Relaxed structures: Zr2Ni7

Films of Zr2Ni7 with (001) faces were cut to different thicknesses. Each has the bulk's composition, and bare surfaces. The in-plane lattice was held at the bulk's, and all atoms relaxed.

Zr2Ni7 (C2/m), relaxed in r2SCAN:
{"group": "C2/m", "cell": {"a": 4.649, "b": 8.155, "c": 6.239, "beta": 106.0}, "sites": [["Ni", "2d", 0, 0.5, 0.5], ["Ni", "4f", 0.25, 0.25, 0.5], ["Ni", "8j", 0.1265, 0.3336, 0.8433], ["Zr", "4i", 0.1081, 0, 0.7724]]}

Zr2Ni7 (C2/m), relaxed in PBEsol:
{"group": "C2/m", "cell": {"a": 4.633, "b": 8.112, "c": 6.204, "beta": 105.93}, "sites": [["Ni", "2d", 0, 0.5, 0.5], ["Ni", "4f", 0.25, 0.25, 0.5], ["Ni", "8j", 0.1256, 0.3339, 0.8436], ["Zr", "4i", 0.1065, 0, 0.7715]]}

The (001) surface of Zr2Ni7 (C2/m), 6.0 Å film, relaxed in r2SCAN:
9
Lattice="4.6497 0 0 -2.3249 4.076 0 0 0 17.0995" pbc="T T F"
Ni 3.182 1.364 6.544
Ni 0.857 2.712 6.544
Zr 0.857 0 6.913
Ni 3.182 0 8.55
Ni -0.305 2.038 8.55
Ni 2.02 2.038 8.55
Zr 0.857 0 10.187
Ni 3.182 1.364 10.556
Ni 0.857 2.712 10.556

The (001) surface of Zr2Ni7 (C2/m), 6.0 Å film, relaxed in PBEsol:
9
Lattice="4.6333 0 0 -2.3166 4.0564 0 0 0 17.0995" pbc="T T F"
Ni 3.171 1.356 6.547
Ni 0.854 2.7 6.547
Zr 0.854 0 6.94
Ni 3.171 0 8.55
Ni -0.304 2.028 8.55
Ni 2.013 2.028 8.55
Zr 0.854 0 10.16
Ni 3.171 1.356 10.553
Ni 0.854 2.7 10.553

The (001) surface of Zr2Ni7 (C2/m), 11.9 Å film, relaxed in r2SCAN:
18
Lattice="4.6497 0 0 -2.3249 4.076 0 0 0 23.0652" pbc="T T F"
Ni 3.191 1.364 6.534
Ni 0.866 2.712 6.534
Zr 0.856 0 6.873
Ni 3.2 0 8.528
Ni 2.009 2.02 8.532
Ni -0.316 2.056 8.532
Zr 0.821 0 10.172
Ni 3.184 1.355 10.594
Ni 0.86 2.721 10.594
Ni 0.245 1.355 12.471
Ni 2.57 2.721 12.471
Zr 2.609 0 12.893
Ni 0.23 0 14.537
Ni 1.421 2.02 14.533
Ni -0.904 2.056 14.533
Zr 2.573 0 16.192
Ni 0.239 1.364 16.531
Ni 2.564 2.712 16.531

The (001) surface of Zr2Ni7 (C2/m), 11.9 Å film, relaxed in PBEsol:
18
Lattice="4.6333 0 0 -2.3166 4.0564 0 0 0 23.0652" pbc="T T F"
Ni 3.183 1.357 6.549
Ni 0.866 2.699 6.549
Zr 0.858 0 6.924
Ni 3.194 0 8.543
Ni -0.311 2.047 8.546
Ni 2.006 2.009 8.546
Zr 0.825 0 10.178
Ni 3.178 1.349 10.598
Ni 0.862 2.708 10.598
Ni 0.239 1.349 12.467
Ni 2.556 2.708 12.467
Zr 2.593 0 12.887
Ni 0.224 0 14.522
Ni -0.905 2.047 14.519
Ni 1.412 2.009 14.519
Zr 2.559 0 16.141
Ni 0.235 1.357 16.516
Ni 2.552 2.699 16.516

The (001) surface of Zr2Ni7 (C2/m), 17.9 Å film, relaxed in r2SCAN:
27
Lattice="4.6497 0 0 -2.3249 4.076 0 0 0 29.0308" pbc="T T F"
Ni 3.197 1.361 6.519
Ni 0.872 2.715 6.519
Zr 0.863 0 6.859
Ni 3.212 0 8.513
Ni 2.011 2.013 8.518
Ni -0.314 2.063 8.518
Zr 0.822 0 10.155
Ni 3.188 1.353 10.579
Ni 0.863 2.723 10.579
Ni 0.245 1.359 12.457
Ni 2.57 2.717 12.457
Zr 2.606 0 12.884
Ni 0.247 0 14.515
Ni -0.915 2.038 14.515
Ni 1.41 2.038 14.515
Zr 2.539 0 16.146
Ni 0.249 1.359 16.574
Ni 2.574 2.717 16.574
Ni 1.956 1.353 18.452
Ni -0.369 2.723 18.452
Zr 4.322 0 18.876
Ni 1.932 0 20.518
Ni 3.134 2.013 20.513
Ni 0.809 2.063 20.513
Zr 4.281 0 22.171
Ni 1.948 1.361 22.512
Ni -0.377 2.715 22.512

The (001) surface of Zr2Ni7 (C2/m), 17.9 Å film, relaxed in PBEsol:
27
Lattice="4.6333 0 0 -2.3166 4.0564 0 0 0 29.0308" pbc="T T F"
Ni 3.194 1.354 6.55
Ni 0.878 2.702 6.55
Zr 0.87 0 6.927
Ni 3.213 0 8.544
Ni 2.012 2.001 8.548
Ni -0.304 2.055 8.548
Zr 0.832 0 10.178
Ni 3.188 1.345 10.599
Ni 0.871 2.712 10.599
Ni 0.244 1.351 12.467
Ni 2.56 2.705 12.467
Zr 2.594 0 12.898
Ni 0.247 0 14.515
Ni -0.912 2.028 14.515
Ni 1.405 2.028 14.515
Zr 2.532 0 16.132
Ni 0.25 1.351 16.564
Ni 2.566 2.705 16.564
Ni 1.939 1.345 18.432
Ni -0.378 2.712 18.432
Zr 4.294 0 18.853
Ni 1.913 0 20.487
Ni 3.114 2.001 20.483
Ni 0.797 2.055 20.483
Zr 4.256 0 22.104
Ni 1.932 1.354 22.481
Ni -0.385 2.702 22.481
